Relaxed structures: CrIrTe

In CrIrTe, every Te atom was replaced by S or Se. Each began in the structure of CrIrTe, and the atoms and the lattice relaxed within its symmetry.

CrIrTe (Cmcm), relaxed in optB88-vdW (VASP):
{"group": "Cmcm", "cell": {"a": 3.795, "b": 16.823, "c": 3.88}, "sites": [["Cr", "4c", 0, 0.0411, 0.75], ["Ir", "4c", 0, 0.4459, 0.75], ["Te", "4c", 0, 0.337, 0.25]]}

CrIrTe (Cmcm), relaxed in vdW-DF2 (VASP):
{"group": "Cmcm", "cell": {"a": 3.898, "b": 17.696, "c": 3.984}, "sites": [["Cr", "4c", 0, 0.039, 0.75], ["Ir", "4c", 0, 0.4475, 0.75], ["Te", "4c", 0, 0.3418, 0.25]]}

CrIrTe (Cmcm), relaxed in r2SCAN+rVV10 (our DFT code):
{"group": "Cmcm", "cell": {"a": 3.767, "b": 16.653, "c": 3.841}, "sites": [["Cr", "4c", 0, 0.0411, 0.75], ["Ir", "4c", 0, 0.446, 0.75], ["Te", "4c", 0, 0.3377, 0.25]]}

CrIrTe (Cmcm), relaxed in LDA (SIESTA):
{"group": "Cmcm", "cell": {"a": 3.708, "b": 16.337, "c": 3.808}, "sites": [["Cr", "4c", 0, 0.0426, 0.75], ["Ir", "4c", 0, 0.4456, 0.75], ["Te", "4c", 0, 0.3329, 0.25]]}

CrIrS (Cmcm), relaxed in rVV10 (our DFT code):
{"group": "Cmcm", "cell": {"a": 3.714, "b": 14.369, "c": 3.808}, "sites": [["Cr", "4c", 0, 0.0531, 0.75], ["Ir", "4c", 0, 0.435, 0.75], ["S", "4c", 0, 0.3316, 0.25]]}

CrIrS (Cmcm), relaxed in vdW-DF2 (VASP):
{"group": "Cmcm", "cell": {"a": 3.776, "b": 14.999, "c": 3.884}, "sites": [["Cr", "4c", 0, 0.0502, 0.75], ["Ir", "4c", 0, 0.437, 0.75], ["S", "4c", 0, 0.3364, 0.25]]}

CrIrS (Cmcm), relaxed in HSE06+D3(BJ) (our DFT code):
{"group": "Cmcm", "cell": {"a": 3.63, "b": 13.615, "c": 3.709}, "sites": [["Cr", "4c", 0, 0.0523, 0.75], ["Ir", "4c", 0, 0.4332, 0.75], ["S", "4c", 0, 0.3279, 0.25]]}

CrIrSe (Cmcm), relaxed in rVV10 (our DFT code):
{"group": "Cmcm", "cell": {"a": 3.752, "b": 15.28, "c": 3.853}, "sites": [["Cr", "4c", 0, 0.0482, 0.75], ["Ir", "4c", 0, 0.4397, 0.75], ["Se", "4c", 0, 0.3316, 0.25]]}

CrIrSe (Cmcm), relaxed in optB88-vdW (VASP):
{"group": "Cmcm", "cell": {"a": 3.729, "b": 15.353, "c": 3.83}, "sites": [["Cr", "4c", 0, 0.0471, 0.75], ["Ir", "4c", 0, 0.4404, 0.75], ["Se", "4c", 0, 0.3335, 0.25]]}

CrIrSe (Cmcm), relaxed in vdW-DF2 (VASP):
{"group": "Cmcm", "cell": {"a": 3.824, "b": 16.031, "c": 3.929}, "sites": [["Cr", "4c", 0, 0.0452, 0.75], ["Ir", "4c", 0, 0.4418, 0.75], ["Se", "4c", 0, 0.337, 0.25]]}

CrIrSe (Cmcm), relaxed in r2SCAN+rVV10 (our DFT code):
{"group": "Cmcm", "cell": {"a": 3.698, "b": 15.17, "c": 3.788}, "sites": [["Cr", "4c", 0, 0.0471, 0.75], ["Ir", "4c", 0, 0.4403, 0.75], ["Se", "4c", 0, 0.3339, 0.25]]}

CrIrSe (Cmcm), relaxed in HSE06+D3(BJ) (our DFT code):
{"group": "Cmcm", "cell": {"a": 3.66, "b": 14.414, "c": 3.745}, "sites": [["Cr", "4c", 0, 0.048, 0.75], ["Ir", "4c", 0, 0.4375, 0.75], ["Se", "4c", 0, 0.3275, 0.25]]}

CrIrSe (Cmcm), relaxed in LDA (SIESTA):
{"group": "Cmcm", "cell": {"a": 3.645, "b": 14.822, "c": 3.761}, "sites": [["Cr", "4c", 0, 0.049, 0.75], ["Ir", "4c", 0, 0.4396, 0.75], ["Se", "4c", 0, 0.3286, 0.25]]}

CrIrSe (Cmcm), held on the lattice of CrIrTe, relaxed in r2SCAN+D3(BJ) (our DFT code):
{"group": "Cmcm", "cell": {"a": 3.765, "b": 16.527, "c": 3.841}, "sites": [["Cr", "4c", 0, 0.0424, 0.75], ["Ir", "4c", 0, 0.4459, 0.75], ["Se", "4c", 0, 0.3489, 0.25]]}

CrIrSe (Cmcm), held on the lattice of CrIrTe, relaxed in rVV10 (our DFT code):
{"group": "Cmcm", "cell": {"a": 3.819, "b": 16.745, "c": 3.908}, "sites": [["Cr", "4c", 0, 0.0432, 0.75], ["Ir", "4c", 0, 0.4456, 0.75], ["Se", "4c", 0, 0.3474, 0.25]]}

CrIrSe (Cmcm), held on the lattice of CrIrTe, relaxed in vdW-DF2 (VASP):
{"group": "Cmcm", "cell": {"a": 3.899, "b": 17.705, "c": 3.984}, "sites": [["Cr", "4c", 0, 0.0402, 0.75], ["Ir", "4c", 0, 0.448, 0.75], ["Se", "4c", 0, 0.3535, 0.25]]}

CrIrSe (Cmcm), held on the lattice of CrIrTe, relaxed in HSE06+D3(BJ) (our DFT code):
{"group": "Cmcm", "cell": {"a": 3.721, "b": 15.639, "c": 3.785}, "sites": [["Cr", "4c", 0, 0.044, 0.75], ["Ir", "4c", 0, 0.4427, 0.75], ["Se", "4c", 0, 0.3411, 0.25]]}
